Relaxed structures: Pt4Cu5Ge

One point defect at a time was put into Pt4Cu5Ge: Pt vacancy (next to 8 Cu, 1 Ge and 3 Pt); Pt vacancy (next to 7 Cu, 2 Ge and 3 Pt). The perfect cell has 30 atoms. Its lattice was held, and the atoms relaxed.

Pt4Cu5Ge (P-1), relaxed in r2SCAN+D3(BJ):
{"group": "P-1", "cell": {"a": 4.422, "b": 5.258, "c": 6.094, "alpha": 75.91, "beta": 74.07, "gamma": 79.39}, "sites": [["Cu", "1a", 0, 0, 0], ["Cu", "2i", 0.2194, 0.2825, 0.5997], ["Cu", "2i", 0.4147, 0.084, 0.2022], ["Ge", "1c", 0, 0.5, 0], ["Pt", "2i", 0.1806, 0.7894, 0.6133], ["Pt", "2i", 0.378, 0.6035, 0.1977]]}

A neutral Pt vacancy (next to 8 Cu, 1 Ge and 3 Pt) in Pt4Cu5Ge (P-1), 30-atom cell, relaxed in r2SCAN:
29
Lattice="0.6528 -4.0092 5.7618 5.4521 5.1819 0.03 -1.7999 6.405 5.7652" pbc="T T T"
Cu -0.001 0.008 0.013
Pt 2.614 3.355 1.127
Pt 0.024 1.561 2.242
Cu 4.781 4.21 2.404
Cu 2.242 2.231 3.44
Cu 3.232 7.312 3.479
Pt 1.585 -0.374 3.551
Cu 3.84 0.483 4.592
Pt 0.049 3.017 4.62
Cu 0.532 5.64 4.56
Cu 4.79 5.682 4.61
Pt 4.409 3.003 4.677
Ge 2.182 3.818 5.691
Ge 1.121 -1.402 5.772
Cu 1.671 1.196 5.771
Cu 2.659 6.369 5.814
Ge 3.137 8.985 5.769
Cu -0.527 1.883 6.933
Pt -0.231 4.598 6.897
Pt 4.267 4.567 6.938
Cu 3.892 1.823 7.032
Cu 0.463 7.08 6.955
Pt 1.7 2.781 7.948
Pt 2.699 7.985 8.032
Cu 1.17 0.247 8.115
Cu 2.055 5.418 8.113
Cu -0.548 3.392 9.236
Pt 4.302 6.039 9.323
Pt 1.705 4.142 10.376

A neutral Pt vacancy (next to 8 Cu, 1 Ge and 3 Pt) in Pt4Cu5Ge (P-1), 30-atom cell, relaxed in PBEsol:
29
Lattice="0.6375 -3.9869 5.7415 5.4439 5.1583 0.0201 -1.7851 6.3522 5.736" pbc="T T T"
Cu 0.004 0.005 0.012
Pt 2.613 3.334 1.128
Pt 0.029 1.55 2.236
Cu 4.774 4.19 2.385
Cu 2.236 2.226 3.432
Pt 1.58 -0.364 3.526
Cu 3.229 7.257 3.453
Cu 0.527 5.602 4.538
Cu 3.823 0.482 4.581
Pt 0.035 2.988 4.598
Pt 4.414 2.987 4.645
Cu 4.782 5.64 4.588
Ge 2.176 3.799 5.643
Ge 1.117 -1.394 5.747
Cu 1.661 1.185 5.746
Ge 3.139 8.927 5.739
Cu 2.658 6.331 5.78
Cu -0.528 1.858 6.901
Pt 4.251 4.527 6.909
Pt -0.219 4.553 6.87
Cu 0.472 7.03 6.908
Cu 3.883 1.817 6.983
Pt 1.693 2.757 7.911
Pt 2.697 7.923 7.998
Cu 1.155 0.235 8.085
Cu 2.052 5.375 8.067
Cu -0.544 3.359 9.191
Pt 4.287 5.994 9.269
Pt 1.697 4.12 10.32

A neutral Pt vacancy (next to 7 Cu, 2 Ge and 3 Pt) in Pt4Cu5Ge (P-1), 30-atom cell, relaxed in r2SCAN:
29
Lattice="0.6528 -4.0092 5.7618 5.4521 5.1819 0.03 -1.7999 6.405 5.7652" pbc="T T T"
Cu 5.441 5.17 0.038
Pt 0.027 1.544 2.217
Cu 4.821 4.164 2.325
Cu 2.264 2.227 3.362
Cu 3.214 7.4 3.494
Pt 1.615 -0.347 3.562
Pt 2.611 4.837 3.556
Cu 3.849 0.487 4.645
Pt 0.048 3.049 4.6
Cu 0.397 5.746 4.611
Cu 4.825 5.714 4.615
Pt 4.483 2.99 4.657
Cu 1.646 1.182 5.732
Ge 1.188 -1.399 5.797
Ge 2.156 3.77 5.782
Cu 2.636 6.404 5.812
Ge 3.144 9.023 5.801
Cu 3.885 1.756 6.939
Cu -0.529 1.871 6.914
Pt -0.169 4.572 6.917
Pt 4.252 4.557 6.928
Cu 0.471 7.088 6.979
Cu 1.138 0.139 7.999
Pt 1.705 2.698 7.989
Pt 2.697 7.968 7.991
Cu 2.058 5.384 8.136
Cu -0.54 3.4 9.222
Pt 4.279 6.03 9.314
Pt 1.651 4.269 10.516

A neutral Pt vacancy (next to 7 Cu, 2 Ge and 3 Pt) in Pt4Cu5Ge (P-1), 30-atom cell, relaxed in PBEsol:
29
Lattice="0.6375 -3.9869 5.7415 5.4439 5.1583 0.0201 -1.7851 6.3522 5.736" pbc="T T T"
Cu 5.439 5.155 0.026
Pt 0.019 1.522 2.218
Cu 4.808 4.137 2.301
Cu 2.256 2.216 3.341
Pt 1.603 -0.346 3.538
Pt 2.615 4.809 3.527
Cu 3.217 7.356 3.475
Cu 3.83 0.487 4.623
Pt 0.049 3.026 4.573
Pt 4.477 2.983 4.624
Cu 0.404 5.695 4.591
Cu 4.817 5.676 4.599
Cu 1.638 1.175 5.706
Ge 2.153 3.743 5.749
Ge 1.195 -1.386 5.787
Cu 2.636 6.358 5.779
Ge 3.13 8.977 5.773
Cu 3.868 1.752 6.897
Cu -0.529 1.851 6.879
Pt -0.168 4.527 6.886
Pt 4.243 4.518 6.9
Cu 0.475 7.04 6.934
Cu 1.131 0.129 7.965
Pt 1.696 2.678 7.961
Pt 2.695 7.902 7.956
Cu 2.055 5.342 8.09
Cu -0.539 3.367 9.179
Pt 4.273 5.99 9.261
Pt 1.647 4.228 10.449

A neutral Pt vacancy (next to 7 Cu, 2 Ge and 3 Pt) in Pt4Cu5Ge (P-1), 30-atom cell, relaxed in r2SCAN+D3(BJ):
29
Lattice="0.6564 -3.9827 5.7348 5.4127 5.1449 0.0358 -1.7851 6.3639 5.7362" pbc="T T T"
Cu 5.408 5.139 0.041
Pt 0.017 1.526 2.213
Cu 4.782 4.127 2.306
Cu 2.25 2.214 3.344
Pt 1.603 -0.346 3.544
Pt 2.599 4.803 3.535
Cu 3.189 7.352 3.492
Cu 3.828 0.479 4.635
Pt 0.05 3.031 4.575
Pt 4.46 2.972 4.638
Cu 0.401 5.707 4.593
Cu 4.793 5.673 4.609
Cu 1.643 1.175 5.704
Ge 1.197 -1.381 5.783
Ge 2.147 3.744 5.754
Cu 2.619 6.358 5.789
Ge 3.116 8.973 5.782
Cu 3.859 1.73 6.9
Cu -0.519 1.86 6.875
Pt -0.16 4.542 6.883
Pt 4.229 4.519 6.905
Cu 0.468 7.049 6.946
Cu 1.15 0.132 7.95
Pt 1.7 2.682 7.956
Pt 2.681 7.911 7.958
Cu 2.05 5.348 8.099
Cu -0.527 3.38 9.179
Pt 4.262 5.991 9.272
Pt 1.646 4.242 10.468
